Relaxed structures: Ag5Pd3Al

Biaxial strain was applied to Ag5Pd3Al in the (010) plane. Positive strain is tensile. Indices refer to the conventional cell of the ordered crystal (Imm2). On the tetragonal axes of the simpler crystal in which Ag and Pd aren't told apart, (010) is of the type {100}. The atoms and the rest of the lattice relaxed, so that the only stress is the imposed one.

Ag5Pd3Al (Imm2), -2.4% biaxial strain in the (010) plane, relaxed in r2SCAN (VASP):
{"group": "Imm2", "cell": {"a": 3.786, "b": 9.065, "c": 8.34}, "sites": [["Ag", "2a", 0, 0, 0.3371], ["Ag", "4d", 0, 0.3281, 0.33], ["Ag", "4d", 0, 0.3357, 0.0012], ["Al", "2a", 0, 0, 0.0085], ["Pd", "2a", 0, 0, 0.6852], ["Pd", "4d", 0, 0.3468, 0.6534]]}

Ag5Pd3Al (Imm2), -2.4% biaxial strain in the (010) plane, relaxed in PBEsol (GPAW):
{"group": "Imm2", "cell": {"a": 3.773, "b": 8.9, "c": 8.238}, "sites": [["Ag", "2a", 0, 0, 0.3366], ["Ag", "4d", 0, 0.3299, 0.3307], ["Ag", "4d", 0, 0.335, 0.0007], ["Al", "2a", 0, 0, 0.0075], ["Pd", "2a", 0, 0, 0.6814], ["Pd", "4d", 0, 0.3443, 0.6559]]}

Ag5Pd3Al (Imm2), -1.2% biaxial strain in the (010) plane, relaxed in r2SCAN (VASP):
{"group": "Imm2", "cell": {"a": 3.833, "b": 8.892, "c": 8.443}, "sites": [["Ag", "2a", 0, 0, 0.6639], ["Ag", "4d", 0, 0.3305, 0.6692], ["Ag", "4d", 0, 0.3351, 0.999], ["Al", "2a", 0, 0, 0.9892], ["Pd", "2a", 0, 0, 0.3175], ["Pd", "4d", 0, 0.3446, 0.3464]]}

Ag5Pd3Al (Imm2), -1.2% biaxial strain in the (010) plane, relaxed in PBEsol (GPAW):
{"group": "Imm2", "cell": {"a": 3.819, "b": 8.741, "c": 8.339}, "sites": [["Ag", "2a", 0, 0, 0.6643], ["Ag", "4d", 0, 0.3316, 0.6688], ["Ag", "4d", 0, 0.3346, 0.9995], ["Al", "2a", 0, 0, 0.9906], ["Pd", "2a", 0, 0, 0.3205], ["Pd", "4d", 0, 0.3424, 0.344]]}

Ag5Pd3Al (Imm2), +1.2% biaxial strain in the (010) plane, relaxed in r2SCAN (VASP):
{"group": "Imm2", "cell": {"a": 3.926, "b": 8.624, "c": 8.648}, "sites": [["Ag", "2a", 0, 0, 0.6651], ["Ag", "4d", 0, 0.3332, 0.6686], ["Ag", "4d", 0, 0.3339, 0.9997], ["Al", "2a", 0, 0, 0.9836], ["Pd", "2a", 0, 0, 0.3211], ["Pd", "4d", 0, 0.3413, 0.3469]]}

Ag5Pd3Al (Imm2), +1.2% biaxial strain in the (010) plane, relaxed in PBEsol (GPAW):
{"group": "Imm2", "cell": {"a": 3.912, "b": 8.499, "c": 8.542}, "sites": [["Ag", "2a", 0, 0, 0.3347], ["Ag", "4d", 0, 0.3333, 0.3317], ["Ag", "4d", 0, 0.3336, 0.0001], ["Al", "2a", 0, 0, 0.0136], ["Pd", "2a", 0, 0, 0.6774], ["Pd", "4d", 0, 0.3397, 0.6554]]}

Ag5Pd3Al (Imm2), +2.4% biaxial strain in the (010) plane, relaxed in r2SCAN (VASP):
{"group": "Imm2", "cell": {"a": 3.973, "b": 8.523, "c": 8.75}, "sites": [["Ag", "2a", 0, 0, 0.6654], ["Ag", "4d", 0, 0.3332, 0], ["Ag", "4d", 0, 0.3339, 0.6686], ["Al", "2a", 0, 0, 0.98], ["Pd", "2a", 0, 0, 0.3225], ["Pd", "4d", 0, 0.34, 0.3474]]}

Ag5Pd3Al (Imm2), +2.4% biaxial strain in the (010) plane, relaxed in PBEsol (GPAW):
{"group": "Imm2", "cell": {"a": 3.958, "b": 8.4, "c": 8.643}, "sites": [["Ag", "2a", 0, 0, 0.6656], ["Ag", "4d", 0, 0.333, 0.0001], ["Ag", "4d", 0, 0.3338, 0.6683], ["Al", "2a", 0, 0, 0.9837], ["Pd", "2a", 0, 0, 0.3234], ["Pd", "4d", 0, 0.3386, 0.3451]]}

Ag5Pd3Al (Imm2), +2.4% biaxial strain in the (010) plane, other dimensions held, relaxed in r2SCAN (VASP):
{"group": "Imm2", "cell": {"a": 3.973, "b": 8.742, "c": 8.75}, "sites": [["Ag", "2a", 0, 0, 0.6645], ["Ag", "4d", 0, 0.3328, 0.6694], ["Ag", "4d", 0, 0.3342, 0.9993], ["Al", "2a", 0, 0, 0.9806], ["Pd", "2a", 0, 0, 0.3202], ["Pd", "4d", 0, 0.3424, 0.3487]]}

Ag5Pd3Al (Imm2), +2.4% biaxial strain in the (010) plane, other dimensions held, relaxed in PBEsol (GPAW):
{"group": "Imm2", "cell": {"a": 3.958, "b": 8.609, "c": 8.643}, "sites": [["Ag", "2a", 0, 0, 0.6649], ["Ag", "4d", 0, 0.333, 0.669], ["Ag", "4d", 0, 0.3339, 0.9996], ["Al", "2a", 0, 0, 0.9841], ["Pd", "2a", 0, 0, 0.3217], ["Pd", "4d", 0, 0.3405, 0.346]]}
